Crystal record: CaTiO2Se (P3m1)

The starting structure is that of Pr2O2S (P-3m1), with S replaced by Se and Pr replaced by equal parts of Ca and Ti in one ordered arrangement.

We optimised the atoms and lattice with plane-wave PBE in our DFT code, keeping the symmetry. We then ran G0W0@PBEsol (VASP) on the result. For comparison we relaxed it with the machine-learned potential MACE-MPA-0.

Computing times, on virtual CPUs of a shared Intel Xeon (Granite Rapids) server
Method | k-points | One run
PBE (our DFT code) | 11×11×5 | 16 s on 1 CPU
r2SCAN (VASP) | 11×11×5 | not given
HSE06 (our DFT code) | 6×6×3 | 1.8 min on 1 CPU
G0W0@PBEsol (VASP) | 5×5×3 | not given
MACE-MPA-0 | n/a | under 1 s on 1 CPU
One run is the wall time to compute the 5-atom cell from scratch, at fixed geometry with those k-points, plus any analysis of its bands, orbitals and charges, which differs between methods.

The G0W0@PBEsol k-mesh misses a band edge, which was reached by a step of 0.19 eV along the PBE bands.

data_CaTiO2Se
_symmetry_space_group_name_H-M 'P3m1'
_symmetry_Int_Tables_number 156
_cell_length_a 3.63
_cell_length_b 3.63
_cell_length_c 6.634
_cell_angle_alpha 90
_cell_angle_beta 90
_cell_angle_gamma 120
loop_
_atom_site_label
_atom_site_fract_x
_atom_site_fract_y
_atom_site_fract_z
O1 0.3333 0.6667 0.5882
O2 0.6667 0.3333 0.3503
Ca1 0.6667 0.3333 0.7107
Ti1 0.3333 0.6667 0.3071
Se1 0 0 0.0437

Ca has 4 O at 2.25 to 2.39 and 3 Se at 3.05 Å; Ti has 4 O at 1.86 to 2.12 and 3 Se at 2.73 Å.

Band gap (eV): PBE gives 0.66, G0W0@PBEsol gives 1.90
Formation energy (eV/atom): PBE gives −2.432, MACE-MPA-0 gives −2.517
Volume per atom (Å³): PBE gives 15.14, MACE-MPA-0 gives 15.22
Bulk modulus (GPa): PBE gives 100, MACE-MPA-0 gives 103
Harmonic-mean hole mass (m_e): PBE gives 0.57
Shear modulus (GPa): PBE gives 38, MACE-MPA-0 gives 39

In PBE the gap is indirect; the valence edge is mainly Se p and Ti d; the conduction edge is mainly Ti d.

At 0 K, PBE finds no imaginary vibration at the zone centre, though MACE-MPA-0 finds it unstable, with imaginary vibration in a supercell of 40 atoms (down to 47i cm⁻¹).